Relaxed structures: SiO2

Hydrostatic pressure was applied to SiO2. The atoms and the lattice relaxed at each pressure.

SiO2 (R32), relaxed in HSE06 (VASP):
{"group": "R32", "cell": {"a": 7.983, "c": 7.84}, "sites": [["O", "9d", 0, 0.8108, 0], ["O", "9e", 0, 0.3356, 0.5], ["Si", "9d", 0, 0.2148, 0]]}

SiO2 (R32), relaxed in PBEsol (Quantum ESPRESSO):
{"group": "R32", "cell": {"a": 7.997, "c": 7.868}, "sites": [["O", "9d", 0, 0.8089, 0], ["O", "9e", 0, 0.3334, 0.5], ["Si", "9d", 0, 0.2149, 0]]}

SiO2 (R32), relaxed in OFR2 (VASP):
{"group": "R32", "cell": {"a": 7.95, "c": 7.876}, "sites": [["O", "9d", 0, 0.8069, 0], ["O", "9e", 0, 0.3307, 0.5], ["Si", "9d", 0, 0.2158, 0]]}

SiO2 (R32), at 5 GPa, relaxed in HSE06 (VASP):
{"group": "R32", "cell": {"a": 7.641, "c": 7.877}, "sites": [["O", "9d", 0, 0.8011, 0], ["O", "9e", 0, 0.3214, 0.5], ["Si", "9d", 0, 0.2211, 0]]}

SiO2 (R32), at 5 GPa, relaxed in PBEsol (Quantum ESPRESSO):
{"group": "R32", "cell": {"a": 7.627, "c": 7.899}, "sites": [["O", "9d", 0, 0.7982, 0], ["O", "9e", 0, 0.3176, 0.5], ["Si", "9d", 0, 0.2216, 0]]}

SiO2 (R32), at 5 GPa, relaxed in r2SCAN (VASP):
{"group": "R32", "cell": {"a": 7.61, "c": 7.893}, "sites": [["O", "9d", 0, 0.7997, 0], ["O", "9e", 0, 0.3195, 0.5], ["Si", "9d", 0, 0.222, 0]]}

SiO2 (R32), at 5 GPa, relaxed in OFR2 (VASP):
{"group": "R32", "cell": {"a": 7.581, "c": 7.91}, "sites": [["O", "9d", 0, 0.7961, 0], ["O", "9e", 0, 0.315, 0.5], ["Si", "9d", 0, 0.2227, 0]]}

SiO2 (R32), at 10 GPa, relaxed in HSE06 (VASP):
{"group": "R32", "cell": {"a": 7.339, "c": 7.911}, "sites": [["O", "9d", 0, 0.792, 0], ["O", "9e", 0, 0.3084, 0.5], ["Si", "9d", 0, 0.2274, 0]]}

SiO2 (R32), at 10 GPa, relaxed in PBEsol (Quantum ESPRESSO):
{"group": "R32", "cell": {"a": 7.304, "c": 7.931}, "sites": [["O", "9d", 0, 0.7881, 0], ["O", "9e", 0, 0.3035, 0.5], ["Si", "9d", 0, 0.2284, 0]]}

SiO2 (R32), at 10 GPa, relaxed in r2SCAN (VASP):
{"group": "R32", "cell": {"a": 7.302, "c": 7.931}, "sites": [["O", "9d", 0, 0.7903, 0], ["O", "9e", 0, 0.3064, 0.5], ["Si", "9d", 0, 0.2284, 0]]}

SiO2 (R32), at 10 GPa, relaxed in OFR2 (VASP):
{"group": "R32", "cell": {"a": 7.256, "c": 7.946}, "sites": [["O", "9d", 0, 0.7858, 0], ["O", "9e", 0, 0.3008, 0.5], ["Si", "9d", 0, 0.2297, 0]]}

SiO2 (R32), at 20 GPa, relaxed in HSE06 (VASP):
{"group": "R32", "cell": {"a": 6.834, "c": 8.007}, "sites": [["O", "9d", 0, 0.7751, 0], ["O", "9e", 0, 0.2881, 0.5], ["Si", "9d", 0, 0.2395, 0]]}

SiO2 (R32), at 20 GPa, relaxed in PBEsol (Quantum ESPRESSO):
{"group": "R32", "cell": {"a": 6.782, "c": 8.028}, "sites": [["O", "9d", 0, 0.7699, 0], ["O", "9e", 0, 0.2822, 0.5], ["Si", "9d", 0, 0.2412, 0]]}

SiO2 (R32), at 20 GPa, relaxed in r2SCAN (VASP):
{"group": "R32", "cell": {"a": 6.795, "c": 8.035}, "sites": [["O", "9d", 0, 0.7728, 0], ["O", "9e", 0, 0.2863, 0.5], ["Si", "9d", 0, 0.2409, 0]]}

SiO2 (R32), at 20 GPa, relaxed in OFR2 (VASP):
{"group": "R32", "cell": {"a": 6.738, "c": 8.052}, "sites": [["O", "9d", 0, 0.7673, 0], ["O", "9e", 0, 0.2801, 0.5], ["Si", "9d", 0, 0.2425, 0]]}
